Hexagonal Zn4RhFeO7 from first principles

The starting structure is that of Zn4InGaO7 (P63/mmc), with Ga replaced by Fe, and In replaced by Rh.

VASP relaxed the atoms and the lattice in PBE+U, with PBE PAW potentials (O, Fe_pv, Zn, Rh_pv), a 520 eV cutoff, Gaussian smearing of 0.05 eV, U = 5.3 eV on Fe d and 8×8×1 k-points along the computed cell's own vectors. r2SCAN was run once at that geometry, with no U, from the same starting spins. The spins are collinear and spin–orbit coupling is left out, so no moment has an orbital part. An atom's moment is the part within a sphere round it, so the atoms' moments needn't add up to the cell's. In a test, such moments on V to Ni lay typically 0.2 to 0.4 μB from measured ordered moments. In a test, a search of spin orders like the one below ended with antiparallel spins for three in four known antiferromagnets, and with parallel ones for seven in eight ferromagnets.

Computing times, on virtual CPUs of a shared Intel Xeon server
Method | k-points | Work | Runs | Total CPU time
PBE+U (VASP) | 8×8×1 | 1 cell of 26 atoms, relaxed | 4 | 3.7 h
r2SCAN (VASP) | 8×8×1 | 1 cell of 26 atoms, fixed geometry | 1 | 4.2 h
A total includes any relaxation, mostly from another method's geometry, and further runs for band edges, spin states, other properties or references, whose cells and meshes can differ.

In a metal, r2SCAN tends to overstate moments. The PBE+U formation energy is against the pure elements, each relaxed by the same method but with no U on Fe. It includes the fitted corrections of Wang et al. (2021) that the Materials Project uses: −0.687 eV for each O and −2.256 eV for each Fe. In a test on known compounds, such values lay typically 0.05 eV per atom from measured enthalpies, and over 0.18 in one case of ten. It doesn't show whether the crystal is stable against other compounds.

Net spin moment of the 26-atom cell: PBE+U gives 9.72 μB, r2SCAN gives 10.00 μB
Formation energy: PBE+U gives −1.612 eV/atom
Volume: PBE+U gives 11.91 Å³ per atom

In PBE+U the state given has parallel spins, and no gap or one of under 0.1 eV. Its spins started with sizes of 5 μB on Fe and 1 μB on Rh. The crystal was first relaxed from a start with parallel spins, and one other pattern of signs was then tried at that geometry. The first state is the one given. The other had antiparallel spins that cancel, and lay within 1 meV per atom of Fe of it, above or below. So small a difference leaves the true order open. The relaxation kept the symmetry of the atoms and their starting spins. Any distortions of under 0.02 Å were then averaged out.

The crystal is hexagonal, P63/mmc (No. 194), with a = 3.288 Å, c = 33.081 Å. These and the sites are of the conventional cell, and the computed one has 26 atoms.

Element | Site | Position | Spin moment in PBE+U (μB) | Spin moment in r2SCAN (μB)
O | 4f | 2/3, 1/3, 0.0274 | 0.00 | 0.01
O | 4e | 0, 0, 0.1071 | 0.01 | 0.01
O | 4f | 2/3, 1/3, 0.1872 | 0.09 | 0.11
O | 2b | 0, 0, 1/4 | 0.28 | 0.37
Fe | 2d | 2/3, 1/3, 1/4 | 4.28 | 4.10
Zn | 4f | 2/3, 1/3, 0.0883 | 0.00 | 0.00
Zn | 4e | 0, 0, 0.1683 | 0.01 | 0.01
Rh | 2a | 0, 0, 0 | −0.05 | 0.06